Relaxed structures: C5H10F6N2O4S2

In C5H10F6N2O4S2, every S atom was replaced by Se or Te. Each began in the structure of C5H10F6N2O4S2, and the atoms and the lattice relaxed within its symmetry.

C5H10F6N2O4Se2 (P21/c), relaxed in rVV10 (our DFT code):
{"group": "P2_1/c", "cell": {"a": 7.271, "b": 14.944, "c": 12.708, "beta": 106.09}, "sites": [["C", "4e", 0.1773, 0.1849, 0.5791], ["C", "4e", 0.202, 0.5332, 0.3255], ["C", "4e", 0.2593, 0.6382, 0.622], ["C", "4e", 0.2696, 0.0638, 0.4708], ["C", "4e", 0.3651, 0.2199, 0.4466], ["F", "4e", 0.0428, 0.5766, 0.3309], ["F", "4e", 0.1548, 0.5629, 0.6018], ["F", "4e", 0.1555, 0.0482, 0.7805], ["F", "4e", 0.2047, 0.6935, 0.5346], ["F", "4e", 0.322, 0.5239, 0.4269], ["F", "4e", 0.4466, 0.6192, 0.6411], ["H", "4e", 0.0558, 0.145, 0.5871], ["H", "4e", 0.0893, 0.1707, 0.4115], ["H", "4e", 0.1431, 0.2438, 0.0786], ["H", "4e", 0.1541, 0.023, 0.4848], ["H", "4e", 0.2928, 0.0482, 0.3913], ["H", "4e", 0.3056, 0.1709, 0.6459], ["H", "4e", 0.327, 0.2103, 0.9553], ["H", "4e", 0.3648, 0.2068, 0.3619], ["H", "4e", 0.4014, 0.0531, 0.5367], ["H", "4e", 0.4959, 0.7039, 0.9965], ["N", "4e", 0.2164, 0.1609, 0.4726], ["N", "4e", 0.4006, 0.7127, 0.2955], ["O", "4e", 0.0097, 0.2387, 0.7818], ["O", "4e", 0.1748, 0.6092, 0.1063], ["O", "4e", 0.2676, 0.6277, 0.8584], ["O", "4e", 0.4615, 0.0525, 0.2634], ["Se", "4e", 0.2142, 0.7026, 0.7598], ["Se", "4e", 0.3371, 0.6059, 0.227]]}

C5H10F6N2O4Se2 (P21/c), relaxed in r2SCAN+D3(BJ) (VASP):
{"group": "P2_1/c", "cell": {"a": 7.228, "b": 14.73, "c": 12.528, "beta": 105.94}, "sites": [["C", "4e", 0.1797, 0.1839, 0.5808], ["C", "4e", 0.2028, 0.536, 0.326], ["C", "4e", 0.2603, 0.639, 0.6236], ["C", "4e", 0.2651, 0.0635, 0.4678], ["C", "4e", 0.3659, 0.2201, 0.4471], ["F", "4e", 0.0442, 0.5797, 0.3329], ["F", "4e", 0.155, 0.0463, 0.7816], ["F", "4e", 0.1553, 0.5633, 0.6027], ["F", "4e", 0.2075, 0.6945, 0.5353], ["F", "4e", 0.3237, 0.5267, 0.4277], ["F", "4e", 0.4471, 0.6193, 0.6429], ["H", "4e", 0.0564, 0.1446, 0.5882], ["H", "4e", 0.0893, 0.1729, 0.4118], ["H", "4e", 0.148, 0.0229, 0.4809], ["H", "4e", 0.1496, 0.2438, 0.0832], ["H", "4e", 0.2878, 0.049, 0.3872], ["H", "4e", 0.3077, 0.1672, 0.647], ["H", "4e", 0.331, 0.2093, 0.9579], ["H", "4e", 0.3638, 0.2081, 0.361], ["H", "4e", 0.3964, 0.0508, 0.5338], ["H", "4e", 0.4954, 0.7021, 0.9967], ["N", "4e", 0.2159, 0.1614, 0.4725], ["N", "4e", 0.3945, 0.713, 0.2944], ["O", "4e", 0.008, 0.2375, 0.7831], ["O", "4e", 0.173, 0.61, 0.1073], ["O", "4e", 0.2665, 0.627, 0.8571], ["O", "4e", 0.4673, 0.0532, 0.263], ["Se", "4e", 0.2139, 0.7022, 0.7593], ["Se", "4e", 0.3338, 0.607, 0.2273]]}

C5H10F6N2O4Se2 (P21/c), relaxed in LDA (CP2K):
{"group": "P2_1/c", "cell": {"a": 7.097, "b": 14.529, "c": 12.37, "beta": 105.61}, "sites": [["C", "4e", 0.1761, 0.1861, 0.5808], ["C", "4e", 0.2059, 0.5337, 0.3296], ["C", "4e", 0.2632, 0.6366, 0.6234], ["C", "4e", 0.2779, 0.0637, 0.4756], ["C", "4e", 0.3711, 0.2209, 0.4499], ["F", "4e", 0.0463, 0.5779, 0.3371], ["F", "4e", 0.16, 0.0504, 0.7892], ["F", "4e", 0.1608, 0.5592, 0.6043], ["F", "4e", 0.2084, 0.6917, 0.5341], ["F", "4e", 0.3332, 0.5284, 0.4304], ["F", "4e", 0.4531, 0.619, 0.6447], ["H", "4e", 0.0523, 0.1442, 0.5897], ["H", "4e", 0.0906, 0.1702, 0.4107], ["H", "4e", 0.137, 0.2408, 0.0791], ["H", "4e", 0.1604, 0.0201, 0.4892], ["H", "4e", 0.3062, 0.1742, 0.6509], ["H", "4e", 0.3082, 0.0466, 0.3953], ["H", "4e", 0.3311, 0.207, 0.9568], ["H", "4e", 0.3769, 0.2069, 0.3637], ["H", "4e", 0.4107, 0.0536, 0.5449], ["H", "4e", 0.4875, 0.7055, 0.9901], ["N", "4e", 0.2208, 0.1612, 0.4749], ["N", "4e", 0.3971, 0.7116, 0.2902], ["O", "4e", 0.0158, 0.2391, 0.7891], ["O", "4e", 0.1555, 0.6057, 0.1056], ["O", "4e", 0.2615, 0.6288, 0.8596], ["O", "4e", 0.47, 0.0479, 0.2713], ["Se", "4e", 0.2101, 0.7028, 0.7571], ["Se", "4e", 0.329, 0.6033, 0.2236]]}

C5H10F6N2O4Se2 (P21/c), held on the lattice of C5H10F6N2O4S2, relaxed in rVV10 (our DFT code):
{"group": "P2_1/c", "cell": {"a": 7.443, "b": 14.164, "c": 12.312, "beta": 106.72}, "sites": [["C", "4e", 0.1828, 0.1956, 0.5824], ["C", "4e", 0.2029, 0.5274, 0.3203], ["C", "4e", 0.2527, 0.6316, 0.6173], ["C", "4e", 0.2611, 0.0692, 0.4649], ["C", "4e", 0.3606, 0.2331, 0.4435], ["F", "4e", 0.048, 0.5741, 0.325], ["F", "4e", 0.1551, 0.0586, 0.7744], ["F", "4e", 0.1557, 0.5504, 0.5997], ["F", "4e", 0.1864, 0.6892, 0.5271], ["F", "4e", 0.3209, 0.5173, 0.4258], ["F", "4e", 0.4359, 0.6153, 0.6315], ["H", "4e", 0.061, 0.1555, 0.589], ["H", "4e", 0.0902, 0.1849, 0.4082], ["H", "4e", 0.1475, 0.0272, 0.4796], ["H", "4e", 0.1563, 0.2287, 0.0855], ["H", "4e", 0.2781, 0.0542, 0.3815], ["H", "4e", 0.3083, 0.1769, 0.6505], ["H", "4e", 0.3289, 0.1931, 0.9563], ["H", "4e", 0.3539, 0.2212, 0.3547], ["H", "4e", 0.3926, 0.0551, 0.5309], ["H", "4e", 0.4983, 0.2137, 0.4995], ["N", "4e", 0.2152, 0.1719, 0.4708], ["N", "4e", 0.4047, 0.7126, 0.2942], ["O", "4e", 0.0027, 0.7379, 0.724], ["O", "4e", 0.171, 0.6105, 0.0961], ["O", "4e", 0.279, 0.6212, 0.866], ["O", "4e", 0.4722, 0.0441, 0.2738], ["Se", "4e", 0.2217, 0.6986, 0.7628], ["Se", "4e", 0.3345, 0.6025, 0.2192]]}

C5H10F6N2O4Se2 (P21/c), held on the lattice of C5H10F6N2O4S2, relaxed in r2SCAN+D3(BJ) (VASP):
{"group": "P2_1/c", "cell": {"a": 7.353, "b": 14.012, "c": 12.154, "beta": 106.38}, "sites": [["C", "4e", 0.1836, 0.1874, 0.582], ["C", "4e", 0.205, 0.5275, 0.3275], ["C", "4e", 0.2531, 0.0657, 0.455], ["C", "4e", 0.2558, 0.6379, 0.622], ["C", "4e", 0.3544, 0.2303, 0.4399], ["F", "4e", 0.0515, 0.5755, 0.3345], ["F", "4e", 0.1531, 0.0589, 0.7824], ["F", "4e", 0.158, 0.5565, 0.6041], ["F", "4e", 0.1882, 0.6959, 0.5316], ["F", "4e", 0.3247, 0.5169, 0.4326], ["F", "4e", 0.4392, 0.6215, 0.6338], ["H", "4e", 0.0598, 0.1479, 0.5884], ["H", "4e", 0.0828, 0.1827, 0.4069], ["H", "4e", 0.1409, 0.0226, 0.471], ["H", "4e", 0.1624, 0.2366, 0.0911], ["H", "4e", 0.2648, 0.0537, 0.369], ["H", "4e", 0.3102, 0.1641, 0.647], ["H", "4e", 0.3227, 0.1958, 0.9548], ["H", "4e", 0.3461, 0.2199, 0.3499], ["H", "4e", 0.3874, 0.0497, 0.518], ["H", "4e", 0.4932, 0.2102, 0.4947], ["N", "4e", 0.2096, 0.1681, 0.4672], ["N", "4e", 0.4038, 0.7088, 0.2977], ["O", "4e", 0.0071, 0.7403, 0.7279], ["O", "4e", 0.1719, 0.6067, 0.1033], ["O", "4e", 0.2831, 0.6242, 0.8679], ["O", "4e", 0.4744, 0.0403, 0.2683], ["Se", "4e", 0.2255, 0.7024, 0.7664], ["Se", "4e", 0.3347, 0.5995, 0.2254]]}

C5H10F6N2O4Se2 (P21/c), held on the lattice of C5H10F6N2O4S2, relaxed in LDA (CP2K):
{"group": "P2_1/c", "cell": {"a": 7.188, "b": 13.884, "c": 12.053, "beta": 105.83}, "sites": [["C", "4e", 0.1754, 0.1923, 0.5824], ["C", "4e", 0.2056, 0.5287, 0.3279], ["C", "4e", 0.2583, 0.6331, 0.6208], ["C", "4e", 0.2687, 0.0674, 0.468], ["C", "4e", 0.3642, 0.232, 0.4471], ["F", "4e", 0.0511, 0.5776, 0.336], ["F", "4e", 0.1541, 0.0586, 0.786], ["F", "4e", 0.1597, 0.5514, 0.6028], ["F", "4e", 0.1942, 0.6915, 0.5305], ["F", "4e", 0.3316, 0.5211, 0.4315], ["F", "4e", 0.4455, 0.617, 0.6366], ["H", "4e", 0.0504, 0.1495, 0.589], ["H", "4e", 0.0877, 0.1818, 0.4065], ["H", "4e", 0.1423, 0.2309, 0.0857], ["H", "4e", 0.1522, 0.022, 0.4813], ["H", "4e", 0.2956, 0.0517, 0.3845], ["H", "4e", 0.3033, 0.1755, 0.6534], ["H", "4e", 0.3288, 0.1926, 0.9591], ["H", "4e", 0.3645, 0.2203, 0.3571], ["H", "4e", 0.4016, 0.0543, 0.5375], ["H", "4e", 0.4944, 0.7135, 0.9943], ["N", "4e", 0.216, 0.1694, 0.4723], ["N", "4e", 0.4045, 0.7108, 0.2918], ["O", "4e", 0.0046, 0.2402, 0.7812], ["O", "4e", 0.1588, 0.6058, 0.0997], ["O", "4e", 0.272, 0.6239, 0.8676], ["O", "4e", 0.4732, 0.0396, 0.2749], ["Se", "4e", 0.2184, 0.7006, 0.762], ["Se", "4e", 0.3308, 0.5995, 0.2203]]}
